Relaxed structures: VO2

In VO2, every V atom was replaced by Ti, Nb, Sn or W. Each began in the structure of VO2, and the atoms and the lattice relaxed within its symmetry.

SnO2 (P42/mnm), held on the lattice of VO2, relaxed in PBEsol (VASP):
{"group": "P4_2/mnm", "cell": {"a": 4.54, "c": 2.806}, "sites": [["O", "4g", 0.2036, 0.7964, 0], ["Sn", "2b", 0, 0, 0.5]]}
